Cubic MgDy4Mn from first principles

The starting structure is that of Tm4RhIn (F-43m), with Tm replaced by Dy, Rh replaced by Mn, and In replaced by Mg.

Method
VASP relaxed the atoms and the lattice in PBE, with PBE PAW potentials (Mg, Mn_pv, Dy_3), a 520 eV cutoff, Gaussian smearing of 0.1 eV and 4×4×4 k-points along the computed cell's own vectors. The spins are collinear and spin–orbit coupling is left out, so no moment has an orbital part. An atom's moment is the part within a sphere round it, so the atoms' moments needn't add up to the cell's. In a test, such moments on V to Ni lay typically 0.2 to 0.4 μB from measured ordered moments. In a test, a search of spin orders like the one below ended with antiparallel spins for three in four known antiferromagnets, and with parallel ones for seven in eight ferromagnets.

Computing times, on virtual CPUs of a shared Intel Xeon server
Method | k-points | Work | Runs | Total CPU time
PBE (VASP) | 4×4×4 | 1 cell of 24 atoms, relaxed | 5 | 5.2 h
A total includes any relaxation, mostly from another method's geometry, and further runs for band edges, spin states, other properties or references, whose cells and meshes can differ.

The 4f electrons of Dy are frozen in the core, as in Dy³⁺, so no computed moment includes theirs. By Hund's rules the free ion has 10 μB, from spin and orbit together, and a crystal's field can lower that. The PBE formation energy is against the pure elements, each relaxed by the same method, and has no fitted corrections. In a test on known compounds, such values lay typically 0.05 eV per atom from measured enthalpies, and over 0.18 in one case of ten.

Structure
The crystal is cubic (F-43m). Its 24-atom cell in fractional coordinates:
a, b, c = 9.699, 9.699, 9.699 Å; α, β, γ = 60°, 60°, 60°
Mg 0.4886 0.1705 0.1705
Mg 0.1705 0.1705 0.1705
Mg 0.1705 0.1705 0.4886
Mg 0.1705 0.4886 0.1705
Mn 0.6094 0.1719 0.6094
Mn 0.1719 0.6094 0.6094
Mn 0.6094 0.6094 0.6094
Mn 0.6094 0.6094 0.1719
Dy 0.1896 0.1896 0.8104
Dy 0.8104 0.1896 0.8104
Dy 0.1896 0.8104 0.1896
Dy 0.401 0.401 0.401
Dy 0.8104 0.8104 0.1896
Dy 0.401 0.401 0.797
Dy 0.5625 0.9375 0.5625
Dy 0.5625 0.5625 0.9375
Dy 0.9375 0.9375 0.5625
Dy 0.1896 0.8104 0.8104
Dy 0.5625 0.9375 0.9375
Dy 0.8104 0.1896 0.1896
Dy 0.9375 0.5625 0.9375
Dy 0.9375 0.5625 0.5625
Dy 0.401 0.797 0.401
Dy 0.797 0.401 0.401

Spin moments in μB, without the 4f electrons of Dy, in the same order of atoms:
PBE: 0.00 0.00 0.00 0.00 2.54 2.54 2.54 2.54 −0.15 −0.15 −0.15 −0.25 −0.15 −0.25 −0.20 −0.20 −0.20 −0.15 −0.20 −0.15 −0.20 −0.20 −0.25 −0.25

Results
Property | Method and value
Net spin moment of the 24-atom cell, without the 4f electrons of Dy | PBE gives 6.14 μB
Formation energy | PBE gives 0.033 eV/atom
Volume | PBE gives 26.89 Å³ per atom

In PBE the state given has parallel spins, and no gap or one of under 0.1 eV. Its spins started with sizes of 4 μB on Mn. The crystal was first relaxed from a start with parallel spins, and two other patterns of signs were then tried at that geometry. The first state is the one given. The nearest other had antiparallel spins that don't cancel, with a net moment of 3.46 μB for this cell, and lay 74 meV per atom of Mn above it. An order that wasn't tried may lie lower. The relaxation kept the symmetry of the atoms and their starting spins. Any distortions of under 0.02 Å were then averaged out.

As the formation energy is positive, the crystal is unstable against its elements in this method.